Crystal record: SrGe2Br6 (C2/m)

This crystal was derived from PbGe2Br6 (C2/m) by replacing Pb by Sr.

How was it computed?
Our DFT code relaxed the cell in r2SCAN+rVV10, with our DFT code's soft PAW datasets, plane waves to 500 eV, Gaussian smearing of 0.02 eV. That geometry also served for G0W0@HSE06 (VASP). A copy was also relaxed with rVV10 (our DFT code).

Computing times, on virtual CPUs of a shared AMD EPYC server
Method | k-points | One run
r2SCAN+rVV10 (our DFT code) | 6×3×6 | 62 s on 1 CPU
r2SCAN+rVV10 (VASP) | 6×3×6 | not given
rVV10 (our DFT code) | 6×3×6 | 42 s on 1 CPU
rSCAN (VASP) | 6×3×6 | not given
HSE06 (our DFT code) | 4×2×4 | 36 s on 2 CPUs
DD-RSH-CAM (our DFT code) | 4×2×4 | 64 s on 2 CPUs
G0W0@HSE06 (VASP) | 3×2×3 | not given
evGW0@r2SCAN (VASP) | 3×2×3 | not given
One run is the wall time to compute the 9-atom cell from scratch, at fixed geometry with those k-points, plus any analysis of its bands, orbitals and charges, which differs between methods. One run of DD-RSH-CAM (our DFT code) leaves out the run for its permittivity.

The G0W0@HSE06 gap is rough, as its basis and k-mesh aren't fully converged. The formation energy's elemental references include the Br2 molecule.

What does the calculation predict?
Property | Method and value
Band gap (eV) | r2SCAN+rVV10 gives 2.72, G0W0@HSE06 gives 4.03, rVV10 gives 2.39
Formation energy (eV/atom) | r2SCAN+rVV10 gives −1.347, rVV10 gives −1.375
Volume per atom (Å³) | r2SCAN+rVV10 gives 31.70, rVV10 gives 32.25
Harmonic-mean electron mass (m_e) | r2SCAN+rVV10 gives 0.618, rVV10 gives 0.592

In r2SCAN+rVV10 the gap is indirect; the valence edge is mainly Br p and Ge s; the conduction edge is mainly Ge p. The self-consistent evGW0@r2SCAN in the program VASP gives a band gap of 4.01 eV.

What is known of its stability?
At 0 K, r2SCAN+rVV10 finds it unstable, with imaginary vibration at the zone centre (down to 60i cm⁻¹).

Where are the atoms?
The crystal is monoclinic, C2/m (No. 12), with a = 17.202 Å, b = 4.174 Å, c = 8.031 Å, β = 98.2°. Its sites are Ge 4i (0.3293, 0, 0.656); Br 4i (0.1777, 0, 0.109), 4i (0.1669, 0, 0.586), 4i (0.5042, 0, 0.269); Sr 2a (0, 0, 0).